Relaxed structures: YVSe4

In YVSe4, a fraction x of the V atoms was replaced by Nb. Every composition used one cell of 12 atoms with 2 of these sites, and the atoms and the lattice relaxed.

YVSe4 (I41/a), relaxed in r2SCAN (VASP):
{"group": "I4_1/a", "origin": 2, "cell": {"a": 6.421, "c": 14.652}, "sites": [["Se", "16f", 0.1448, 0.4785, 0.2958], ["V", "4b", 0, 0.25, 0.625], ["Y", "4a", 0, 0.25, 0.125]]}

YVSe4 (I41/a), relaxed in LDA (VASP):
{"group": "I4_1/a", "origin": 2, "cell": {"a": 6.305, "c": 14.274}, "sites": [["Se", "16f", 0.1432, 0.4739, 0.2945], ["V", "4b", 0, 0.25, 0.625], ["Y", "4a", 0, 0.25, 0.125]]}

YVSe4 (I41/a), relaxed in revTPSS (VASP):
{"group": "I4_1/a", "origin": 2, "cell": {"a": 6.41, "c": 14.571}, "sites": [["Se", "16f", 0.1447, 0.477, 0.7948], ["V", "4a", 0, 0.25, 0.125], ["Y", "4b", 0, 0.25, 0.625]]}

YVSe4 (I41/a), relaxed in TM (VASP):
{"group": "I4_1/a", "origin": 2, "cell": {"a": 6.392, "c": 14.521}, "sites": [["Se", "16f", 0.1459, 0.4774, 0.2946], ["V", "4b", 0, 0.25, 0.625], ["Y", "4a", 0, 0.25, 0.125]]}

YVSe4 (I41/a), relaxed in vdW-DF (SIESTA):
{"group": "I4_1/a", "origin": 2, "cell": {"a": 6.579, "c": 15.049}, "sites": [["Se", "16f", 0.1479, 0.4787, 0.2967], ["V", "4b", 0, 0.25, 0.625], ["Y", "4a", 0, 0.25, 0.125]]}

Y2NbVSe8 (I-4), unstable to distortion according to a learned potential, relaxed in PBEsol (GPAW):
{"group": "I-4", "cell": {"a": 6.441, "c": 14.33}, "sites": [["Nb", "2c", 0, 0.5, 0.25], ["Se", "8g", 0.1551, 0.2153, 0.1662], ["Se", "8g", 0.1563, 0.7398, 0.5835], ["V", "2b", 0, 0, 0.5], ["Y", "2a", 0, 0, 0], ["Y", "2d", 0, 0.5, 0.75]]}

Y2NbVSe8 (I-4), unstable to distortion according to a learned potential, relaxed in LDA (VASP):
{"group": "I-4", "cell": {"a": 6.408, "c": 14.198}, "sites": [["Nb", "2c", 0, 0.5, 0.25], ["Se", "8g", 0.1562, 0.2133, 0.1658], ["Se", "8g", 0.1574, 0.7414, 0.584], ["V", "2b", 0, 0, 0.5], ["Y", "2a", 0, 0, 0], ["Y", "2d", 0, 0.5, 0.75]]}

Y2NbVSe8 (I-4), unstable to distortion according to a learned potential, relaxed in revTPSS (VASP):
{"group": "I-4", "cell": {"a": 6.507, "c": 14.532}, "sites": [["Nb", "2c", 0, 0.5, 0.25], ["Se", "8g", 0.1548, 0.2158, 0.1667], ["Se", "8g", 0.1552, 0.7405, 0.5825], ["V", "2b", 0, 0, 0.5], ["Y", "2a", 0, 0, 0], ["Y", "2d", 0, 0.5, 0.75]]}

Y2NbVSe8 (I-4), unstable to distortion according to a learned potential, relaxed in TM (VASP):
{"group": "I-4", "cell": {"a": 6.482, "c": 14.481}, "sites": [["Nb", "2c", 0, 0.5, 0.25], ["Se", "8g", 0.1554, 0.2168, 0.1667], ["Se", "8g", 0.1559, 0.7401, 0.5825], ["V", "2b", 0, 0, 0.5], ["Y", "2a", 0, 0, 0], ["Y", "2d", 0, 0.5, 0.75]]}

Y2NbVSe8 (I-4), unstable to distortion according to a learned potential, relaxed in vdW-DF (SIESTA):
{"group": "I-4", "cell": {"a": 6.661, "c": 15.037}, "sites": [["Nb", "2c", 0, 0.5, 0.25], ["Se", "8g", 0.1548, 0.7382, 0.5795], ["Se", "8g", 0.156, 0.2191, 0.1689], ["V", "2b", 0, 0, 0.5], ["Y", "2a", 0, 0, 0], ["Y", "2d", 0, 0.5, 0.75]]}

YNbSe4 (I41/a), unstable to distortion according to a learned potential, relaxed in PBEsol (GPAW):
{"group": "I4_1/a", "origin": 2, "cell": {"a": 6.514, "c": 14.321}, "sites": [["Nb", "4b", 0, 0.25, 0.625], ["Se", "16f", 0.1643, 0.4775, 0.2885], ["Y", "4a", 0, 0.25, 0.125]]}

YNbSe4 (I41/a), unstable to distortion according to a learned potential, relaxed in LDA (VASP):
{"group": "I4_1/a", "origin": 2, "cell": {"a": 6.488, "c": 14.187}, "sites": [["Nb", "4b", 0, 0.25, 0.625], ["Se", "16f", 0.1666, 0.4773, 0.2876], ["Y", "4a", 0, 0.25, 0.125]]}

YNbSe4 (I41/a), unstable to distortion according to a learned potential, relaxed in revTPSS (VASP):
{"group": "I4_1/a", "origin": 2, "cell": {"a": 6.585, "c": 14.544}, "sites": [["Nb", "4a", 0, 0.25, 0.125], ["Se", "16f", 0.1621, 0.4764, 0.7897], ["Y", "4b", 0, 0.25, 0.625]]}

YNbSe4 (I41/a), unstable to distortion according to a learned potential, relaxed in TM (VASP):
{"group": "I4_1/a", "origin": 2, "cell": {"a": 6.558, "c": 14.479}, "sites": [["Nb", "4b", 0, 0.25, 0.625], ["Se", "16f", 0.1626, 0.477, 0.2898], ["Y", "4a", 0, 0.25, 0.125]]}

YNbSe4 (I41/a), unstable to distortion according to a learned potential, relaxed in vdW-DF (SIESTA):
{"group": "I4_1/a", "origin": 2, "cell": {"a": 6.736, "c": 15.039}, "sites": [["Nb", "4b", 0, 0.25, 0.625], ["Se", "16f", 0.1604, 0.4765, 0.2929], ["Y", "4a", 0, 0.25, 0.125]]}
